Computed properties of Fe2SbBr (R-3m)

This crystal was derived from Mg2PBr (R-3m; itself made from EuSe by substitution) by replacing Mg by Cd, then replacing Cd by Fe, then replacing P by Sb.

The geometry is from PBEsol (GPAW, 550 eV cutoff) under symmetry constraints. Single-point runs followed with r2SCAN (VASP). Values from the machine-learned potential PET-OMat-S follow a separate relaxation.

Computing times, on virtual CPUs of a shared server
Method | k-points | One run
PBEsol (GPAW) | 13×13×13 | 7.4 min on 8 CPUs
r2SCAN (VASP) | 13×13×13 | not given
PET-OMat-S | n/a | under 1 s on 1 CPU
One run is the wall time to compute the 4-atom cell from scratch, at fixed geometry with those k-points, plus any analysis of its bands, orbitals and charges, which differs between methods.

The cell's proportions changed by 24% as it relaxed. A machine-learned potential finds that this structure, once disturbed, distorts and gains at least 394 meV per atom. The density of states is a broadened average over interpolated bands, and can be 20% or more from the value at the Fermi level itself. The formation energy's elemental references include the Br2 molecule. Bulk Fe2SbBr was computed with parallel spins. At its relaxed geometry under PBEsol, one antiparallel start ends about 25 meV per magnetic atom higher, and no other order was tried.

{"space_group": "R-3m (No. 166, hexagonal axes)", "abc_angstrom": [4.107, 4.107, 16.675], "angles": [90, 90, 120], "sites": [["Fe", "6c", 0, 0, 0.2157], ["Sb", "3b", 0, 0, 0.5], ["Br", "3a", 0, 0, 0]]}

Property | Method and value
Formation energy (eV/atom) | PBEsol gives 0.448, PET-OMat-S gives 0.428
Spin moment per atom (μB) | PBEsol gives 1.25, r2SCAN gives 1.47
Volume per atom (Å³) | PBEsol gives 20.30, PET-OMat-S gives 20.34
Density of states at E_F (states/eV per atom) | PBEsol gives 1.37, r2SCAN gives 1.06

It has no band gap in PBEsol, and the states at the Fermi level are mainly Fe d.

At 0 K, PET-OMat-S finds it unstable against strain. In PBEsol it is unstable against its elements.